Computed properties of Ba2MgCu3Sb2P2 (Pm)

Ba2MgCu3Sb2P2 was modelled from Ba2MgCu3Sb4 (P-4m2) by making a 2 + 2 superlattice of Sb and P (100) planes.

VASP relaxed the cell in PBEsol, with PBE PAW potentials (Mg, P, Cu, Sb, Ba_sv_GW), a 520 eV cutoff, Gaussian smearing of 0.1 eV. That geometry also served for TASK (VASP). A copy was also relaxed with the machine-learned potential PET-OMAD-S.

Computing times, on virtual CPUs of a shared Intel Xeon server
Method | k-points | One run
PBEsol (VASP) | 7×3×3 | 3.4 min on 12 CPUs
TASK (VASP) | 7×3×3 | 4.8 min on 16 CPUs
r2SCAN (VASP) | 7×3×3 | 6.3 min on 16 CPUs
PET-OMAD-S | n/a | under 1 s on 1 CPU
One run is the wall time to compute the 20-atom cell from scratch, at fixed geometry with those k-points, plus any analysis of its bands, orbitals and charges, which differs between methods.

The formation energy's elemental references include orthorhombic P. TASK is a meta-GGA for band gaps, whose exchange depends strongly on the kinetic energy density, with LDA correlation. The density of states is a broadened average over interpolated bands, and can be 20% or more from the value at the Fermi level itself. A review of the runs doubts the volume per atom and density of states from r2SCAN (VASP), as this method may have relaxed the cell to another structure than the given one.

The crystal is monoclinic (Pm). Its primitive cell in POSCAR format:
Ba2MgCu3Sb2P2
1.0
-4.5354 0 0
0 0.0105 -8.9429
0 -10.5109 0.0123
Mg Cu P Sb Ba
2 6 4 4 4
Direct
0 0.9632 0.0083
0 0.5216 0.9969
0.5 0.7323 0.9948
0.5 0.293 0.9937
0.5 0.9746 0.6152
0.5 0.5193 0.6108
0 0.7279 0.392
0 0.2745 0.3809
0.5 0.7481 0.496
0 0.4975 0.5046
0.5 0.5123 0.8599
0 0.7391 0.1542
0.5 0.2516 0.5038
0 0.0003 0.496
0.5 0.999 0.8614
0 0.2484 0.1328
0.5 0.9851 0.2524
0.5 0.5111 0.2632
0 0.7381 0.7299
0 0.2631 0.7532

Formation energy (eV/atom): PBEsol gives −0.585, PET-OMAD-S gives −0.573
Volume per atom (Å³): PBEsol gives 21.32, PET-OMAD-S gives 21.29
Density of states within 0.4 eV of E_F (states/eV per atom): PBEsol gives 0.24, TASK gives 0.19

It has no band gap in PBEsol, and the states at the Fermi level are mainly Cu d, Sb p and P p.

At 0 K, PET-OMAD-S finds it unstable, with imaginary vibration at the zone centre (down to 50i cm⁻¹).